Crystal record: Fe3Co2Ni2 (Cm)

The starting structure is that of Fe (Im-3m), with 2/7 of the Fe replaced by Ni and 2/7 of the Fe replaced by Co in one ordered arrangement.

Structure relaxed by PBEsol in a DFT program. Relaxed separately: the machine-learned potential MACE-MPA-0.

Computing times, on virtual CPUs of a shared Intel Xeon (Granite Rapids) server
Method | k-points | One run
PBEsol | 10×10×8 | 2 min on 12 CPUs
MACE-MPA-0 | n/a | under 1 s on 1 CPU
One run is the wall time to compute the 7-atom cell from scratch, at fixed geometry with those k-points, plus any analysis of its bands, orbitals and charges, which differs between methods.

The density of states is a broadened average over interpolated bands, and can be 20% or more from the value at the Fermi level itself. Bulk Fe3Co2Ni2 was computed with parallel spins. At its relaxed geometry under PBEsol, the lower of two antiparallel starts ends about 70 meV per magnetic atom higher, and no other order was tried.

The crystal is monoclinic, Cm (No. 8), with a = 8.393 Å, b = 3.955 Å, c = 4.608 Å, β = 96.0°. Its sites are Fe 2a (0.425, 0, 0.720), 2a (0.569, 0, 0.297), 2a (0.286, 0, 0.138); Co 2a (0.006, 0, 0.992), 2a (0.147, 0, 0.558); Ni 2a (0.711, 0, 0.869), 2a (0.856, 0, 0.426).

Property | Method and value
Formation energy (eV/atom) | PBEsol gives 0.043, MACE-MPA-0 gives 0.020
Spin moment per atom (μB) | PBEsol gives 1.77
Volume per atom (Å³) | PBEsol gives 10.87, MACE-MPA-0 gives 11.49
Bulk modulus (GPa) | MACE-MPA-0 gives 188
Density of states at E_F (states/eV per atom) | PBEsol gives 1.06

It has no band gap in PBEsol, and the states at the Fermi level are mainly Ni d, Fe d and Co d.

At 0 K, MACE-MPA-0 finds no imaginary vibration in a supercell of 56 atoms. In PBEsol it is unstable against its elements.